Relaxed structures: Na2Te

One point defect at a time was put into Na2Te: Na vacancy; Te interstitial. The perfect cell has 24 atoms. Its lattice was held, and the atoms relaxed.

A neutral Na vacancy in Na2Te (Fm-3m), 24-atom cell, spin-polarized, relaxed in PBE (VASP):
{"group": "F-43m", "cell": {"a": 14.642}, "sites": [["Na", "4a", 0, 0, 0], ["Na", "4b", 0, 0, 0.5], ["Na", "4c", 0.25, 0.25, 0.25], ["Na", "24f", 0, 0, 0.2493], ["Na", "24g", 0.0078, 0.25, 0.75], ["Te", "16e", 0.1224, 0.1224, 0.6224], ["Te", "16e", 0.1252, 0.1252, 0.1252]]}

A neutral Te interstitial in Na2Te (Fm-3m), 24-atom cell, relaxed in PBE (VASP):
{"group": "Imm2", "cell": {"a": 10.354, "b": 14.642, "c": 10.354}, "sites": [["Na", "4d", 0, 0.1532, 0.2108], ["Na", "4d", 0, 0.163, 0.8137], ["Na", "4d", 0, 0.3791, 0.253], ["Na", "4d", 0, 0.3824, 0.7618], ["Na", "8e", 0.2284, 0.1202, 0.5119], ["Na", "8e", 0.2395, 0.3759, 0.5065], ["Te", "2a", 0, 0, 0.0065], ["Te", "2a", 0, 0, 0.3858], ["Te", "2a", 0, 0, 0.6575], ["Te", "2b", 0, 0.5, 0.0091], ["Te", "2b", 0, 0.5, 0.5063], ["Te", "8e", 0.2492, 0.2479, 0.2582]]}
